Computed properties of LaRh2InBi (I4mm)

LaRh2InBi was modelled from SmRh2InBi (I4mm; itself made from SmRh2Ge2 by substitution) by replacing Sm by La.

PBEsol: plane-wave DFT (VASP), gave the structure
PET-OMat-S: machine-learned potential, relaxed for itself

Computing times, on virtual CPUs of a shared server
Method | k-points | One run
PBEsol (VASP) | 10×10×10 | 2.3 min on 2 CPUs
PET-OMat-S | n/a | under 1 s on 1 CPU
One run is the wall time to compute the 5-atom cell from scratch, at fixed geometry with those k-points, plus any analysis of its bands, orbitals and charges, which differs between methods.

A machine-learned potential finds that this structure, once disturbed, distorts and gains at least 52 meV per atom. The density of states is a broadened average over interpolated bands, and can be 20% or more from the value at the Fermi level itself.

Tetragonal, I4mm (No. 107), with a = 4.442 Å, c = 11.376 Å
Rh 4b (0, 1/2, 0.2542)
In 2a (0, 0, 0.3718)
La 2a (0, 0, 0.9928)
Bi 2a (0, 0, 0.6270)

Formation energy (eV/atom): PBEsol gives −0.439, PET-OMat-S gives −0.440
Volume per atom (Å³): PBEsol gives 22.44, PET-OMat-S gives 23.58
Bulk modulus (GPa): PET-OMat-S gives 79
Density of states at E_F (states/eV per atom): PBEsol gives 0.72

It has no band gap in PBEsol, and the states at the Fermi level are mainly Rh d.

At 0 K, PET-OMat-S finds it unstable, with imaginary vibration in a supercell of 40 atoms (down to 31i cm⁻¹).